Tetragonal Zr3Nb2C5 from first principles

This crystal was derived from Ta3Nb2C5 (I4/mmm; itself made from TaC by substitution) by replacing Ta by Zr.

Method
We optimised the atoms and lattice with plane-wave PBE in VASP, keeping the symmetry. For comparison we relaxed it with the machine-learned potential PET-MAD-S 1.6 and r2SCAN (VASP).

Computing times, on virtual CPUs of a shared server
Method | k-points | One run
PBE (VASP) | 9×9×9 | 3.7 min on 1 CPU
r2SCAN (VASP) | 9×9×9 | 6.1 min on 2 CPUs
PET-MAD-S 1.6 | n/a | under 1 s on 1 CPU
One run is the wall time to compute the 10-atom cell from scratch, at fixed geometry with those k-points, plus any analysis of its bands, orbitals and charges, which differs between methods.

The density of states is a broadened average over interpolated bands, and can be 20% or more from the value at the Fermi level itself. The formation energy's elemental references include diamond-cubic C.

Structure
The crystal is tetragonal (I4/mmm). Its primitive cell in POSCAR format:
Zr3Nb2C5
1.0
0 -3.268 0
-3.268 0 0
1.634 -1.634 -11.5024
C Nb Zr
5 2 3
Direct
0.5996 0.4004 0.8009
0 0 0
0.4004 0.5996 0.1991
0.803 0.197 0.394
0.197 0.803 0.606
0.0997 0.9003 0.8006
0.9003 0.0997 0.1994
0.6991 0.3009 0.6019
0.5 0.5 0
0.3009 0.6991 0.3981

Properties
Property | Method and value
Formation energy (eV/atom) | PBE gives −0.796, PET-MAD-S 1.6 gives −0.902, r2SCAN gives −0.890
Volume per atom (Å³) | PBE gives 12.28, PET-MAD-S 1.6 gives 12.26, r2SCAN gives 12.36
Bulk modulus (GPa) | PET-MAD-S 1.6 gives 233
Density of states at E_F (states/eV per atom) | PBE gives 0.30, r2SCAN gives 0.28

It has no band gap in PBE, and the states at the Fermi level are mainly Nb d, C p and Zr d.

Stability
At 0 K, PET-MAD-S 1.6 finds no imaginary vibration in a supercell of 40 atoms.